Relaxed structures: Ti6Fe2Co3Ir

Biaxial strain was applied to Ti6Fe2Co3Ir in the (110) plane. Positive strain is tensile. Indices refer to the conventional cell of the ordered crystal (I4mm). On the tetragonal axes of the simpler crystal in which Co and Ir aren't told apart, (110) is of the type {100}. The atoms and the rest of the lattice relaxed, so that the only stress is the imposed one.

Ti6Fe2Co3Ir (I4mm), spin-polarized, relaxed in PBEsol:
{"group": "I4mm", "cell": {"a": 4.182, "c": 17.841}, "sites": [["Co", "2a", 0, 0, 0.0849], ["Co", "2a", 0, 0, 0.4161], ["Co", "2a", 0, 0, 0.5844], ["Fe", "2a", 0, 0, 0.2489], ["Fe", "2a", 0, 0, 0.749], ["Ir", "2a", 0, 0, 0.9169], ["Ti", "4b", 0, 0.5, 0.0033], ["Ti", "4b", 0, 0.5, 0.1677], ["Ti", "4b", 0, 0.5, 0.3289]]}

Ti6Fe2Co3Ir (I4mm), -1.5% biaxial strain in the (110) plane, spin-polarized, relaxed in PBEsol:
{"group": "Fmm2", "cell": {"a": 5.825, "b": 6.02, "c": 17.573}, "sites": [["Co", "4a", 0, 0, 0.0846], ["Co", "4a", 0, 0, 0.4168], ["Co", "4a", 0, 0, 0.5843], ["Fe", "4a", 0, 0, 0.2484], ["Fe", "4a", 0, 0, 0.7487], ["Ir", "4a", 0, 0, 0.9171], ["Ti", "8b", 0.25, 0.25, 0.0038], ["Ti", "8b", 0.25, 0.25, 0.1674], ["Ti", "8b", 0.25, 0.25, 0.3289]]}

Ti6Fe2Co3Ir (I4mm), -1.5% biaxial strain in the (110) plane, spin-polarized, relaxed in r2SCAN (doubtful):
{"group": "Fmm2", "cell": {"a": 5.923, "b": 6.079, "c": 17.808}, "sites": [["Co", "4a", 0, 0, 0.0838], ["Co", "4a", 0, 0, 0.417], ["Co", "4a", 0, 0, 0.5831], ["Fe", "4a", 0, 0, 0.2496], ["Fe", "4a", 0, 0, 0.7495], ["Ir", "4a", 0, 0, 0.9174], ["Ti", "8b", 0.25, 0.25, 0.0026], ["Ti", "8b", 0.25, 0.25, 0.1679], ["Ti", "8b", 0.25, 0.25, 0.3292]]}

Ti6Fe2Co3Ir (I4mm), -3% biaxial strain in the (110) plane, spin-polarized, relaxed in PBEsol:
{"group": "Fmm2", "cell": {"a": 5.736, "b": 6.137, "c": 17.305}, "sites": [["Co", "4a", 0, 0, 0.0846], ["Co", "4a", 0, 0, 0.417], ["Co", "4a", 0, 0, 0.584], ["Fe", "4a", 0, 0, 0.2485], ["Fe", "4a", 0, 0, 0.7485], ["Ir", "4a", 0, 0, 0.9172], ["Ti", "8b", 0.25, 0.25, 0.0037], ["Ti", "8b", 0.25, 0.25, 0.1671], ["Ti", "8b", 0.25, 0.25, 0.3293]]}

Ti6Fe2Co3Ir (I4mm), -3% biaxial strain in the (110) plane, spin-polarized, relaxed in r2SCAN (doubtful):
{"group": "Fmm2", "cell": {"a": 5.833, "b": 6.156, "c": 17.537}, "sites": [["Co", "4a", 0, 0, 0.0841], ["Co", "4a", 0, 0, 0.4169], ["Co", "4a", 0, 0, 0.5834], ["Fe", "4a", 0, 0, 0.2494], ["Fe", "4a", 0, 0, 0.7493], ["Ir", "4a", 0, 0, 0.9173], ["Ti", "8b", 0.25, 0.25, 0.0028], ["Ti", "8b", 0.25, 0.25, 0.1678], ["Ti", "8b", 0.25, 0.25, 0.3292]]}

Ti6Fe2Co3Ir (I4mm), -4.5% biaxial strain in the (110) plane, spin-polarized, relaxed in PBEsol:
{"group": "Fmm2", "cell": {"a": 5.648, "b": 6.278, "c": 17.038}, "sites": [["Co", "4a", 0, 0, 0.0848], ["Co", "4a", 0, 0, 0.4175], ["Co", "4a", 0, 0, 0.5833], ["Fe", "4a", 0, 0, 0.249], ["Fe", "4a", 0, 0, 0.7481], ["Ir", "4a", 0, 0, 0.9172], ["Ti", "8b", 0.25, 0.25, 0.0034], ["Ti", "8b", 0.25, 0.25, 0.1672], ["Ti", "8b", 0.25, 0.25, 0.3294]]}

Ti6Fe2Co3Ir (I4mm), -4.5% biaxial strain in the (110) plane, spin-polarized, relaxed in r2SCAN (doubtful):
{"group": "Fmm2", "cell": {"a": 5.742, "b": 6.246, "c": 17.266}, "sites": [["Co", "4a", 0, 0, 0.0843], ["Co", "4a", 0, 0, 0.4169], ["Co", "4a", 0, 0, 0.5837], ["Fe", "4a", 0, 0, 0.2492], ["Fe", "4a", 0, 0, 0.7491], ["Ir", "4a", 0, 0, 0.9172], ["Ti", "8b", 0.25, 0.25, 0.0029], ["Ti", "8b", 0.25, 0.25, 0.1677], ["Ti", "8b", 0.25, 0.25, 0.3293]]}

Ti6Fe2Co3Ir (I4mm), -4.5% biaxial strain in the (110) plane, other dimensions held, spin-polarized, relaxed in PBEsol:
{"group": "Fmm2", "cell": {"a": 5.648, "b": 5.914, "c": 17.038}, "sites": [["Co", "4a", 0, 0, 0.085], ["Co", "4a", 0, 0, 0.4169], ["Co", "4a", 0, 0, 0.5844], ["Fe", "4a", 0, 0, 0.2483], ["Fe", "4a", 0, 0, 0.7483], ["Ir", "4a", 0, 0, 0.917], ["Ti", "8b", 0.25, 0.25, 0.0043], ["Ti", "8b", 0.25, 0.25, 0.167], ["Ti", "8b", 0.25, 0.25, 0.3287]]}

Ti6Fe2Co3Ir (I4mm), -4.5% biaxial strain in the (110) plane, other dimensions held, spin-polarized, relaxed in r2SCAN (doubtful):
{"group": "Fmm2", "cell": {"a": 5.742, "b": 6.013, "c": 17.266}, "sites": [["Co", "4a", 0, 0, 0.0847], ["Co", "4a", 0, 0, 0.4166], ["Co", "4a", 0, 0, 0.584], ["Fe", "4a", 0, 0, 0.2491], ["Fe", "4a", 0, 0, 0.7489], ["Ir", "4a", 0, 0, 0.917], ["Ti", "8b", 0.25, 0.25, 0.0032], ["Ti", "8b", 0.25, 0.25, 0.1677], ["Ti", "8b", 0.25, 0.25, 0.3289]]}
